Crystal record: Nb2VS4Te2 (P3m1)

This crystal was derived from W2MoS4Te2 (P3m1) by replacing Mo by V, then replacing W by Nb.

The geometry is from r2SCAN+D3(BJ) (VASP, 500 eV cutoff) under symmetry constraints. Single-point runs followed with the hybrid HSE06+D3(BJ) (VASP). Values from rev-vdW-DF2 (VASP) follow a separate relaxation.

Computing times, on virtual CPUs of a shared Intel Xeon server
Method | k-points | One run
r2SCAN+D3(BJ) (VASP) | 12×12×2 | not given
r2SCAN+D3(BJ) (GPAW) | 12×12×2 | 34 min on 8 CPUs
rev-vdW-DF2 (VASP) | 12×12×2 | not given
HSE06+D3(BJ) (VASP) | 7×7×1 | not given
PBEsol+DMFT (w2dynamics) | 12×12×2 | not given
One run is the wall time to compute the 9-atom cell from scratch, at fixed geometry with those k-points, plus any analysis of its bands, orbitals and charges, which differs between methods. DMFT's k-points and times are for primitive cells, which can have fewer atoms, and one run covers its bands and all the iterations of its loop.

A machine-learned potential finds that this structure, once disturbed, distorts and gains at least 21 meV per atom. r2SCAN+D3(BJ) tends to overstate a metal's moments. The formation energy's elemental references include the S8 molecule. The density of states is a broadened average over interpolated bands, and can be 20% or more from the value at the Fermi level itself. The spins were started parallel, and another order may lie lower.

Method | Formation energy (eV/atom) | Spin moment per atom (μB) | Volume per atom (Å³) | Density of states at E_F (states/eV per atom)
r2SCAN+D3(BJ) | −0.945 | 0.13 | 21.77 | 0.75
HSE06+D3(BJ) | n/a | 0.32 | n/a | n/a
rev-vdW-DF2 | −0.882 | 0.12 | 21.52 | 0.91

It has no band gap in r2SCAN+D3(BJ), and the states at the Fermi level are mainly Nb d. Dynamical mean-field theory (PBEsol+DMFT in w2dynamics; U = 3 eV and J = 0.48 eV on Nb d; U = 4.9 eV and J = 0.64 eV on V d; a static U of 3 eV on S p and 2 eV on Te p) describes the paramagnet at 600 K. Such results depend on U and J, and some true Mott insulators stay metals. The paramagnet is a metal whose quasiparticles are damped, so its mass enhancement is rough. It has a mass enhancement of 1.4 and unscreened d moments of up to 0.8 μB.

data_Nb2VS4Te2
_symmetry_space_group_name_H-M 'P3m1'
_symmetry_Int_Tables_number 156
_cell_length_a 3.393
_cell_length_b 3.393
_cell_length_c 19.647
_cell_angle_alpha 90
_cell_angle_beta 90
_cell_angle_gamma 120
loop_
_atom_site_label
_atom_site_fract_x
_atom_site_fract_y
_atom_site_fract_z
S1 0 0 0.2314
S2 0 0 0.3872
S3 0.3333 0.6667 0.0791
S4 0.3333 0.6667 0.9233
V1 0 0 0.6416
Te1 0.3333 0.6667 0.5491
Te2 0.3333 0.6667 0.734
Nb1 0 0 0.0015
Nb2 0.3333 0.6667 0.3088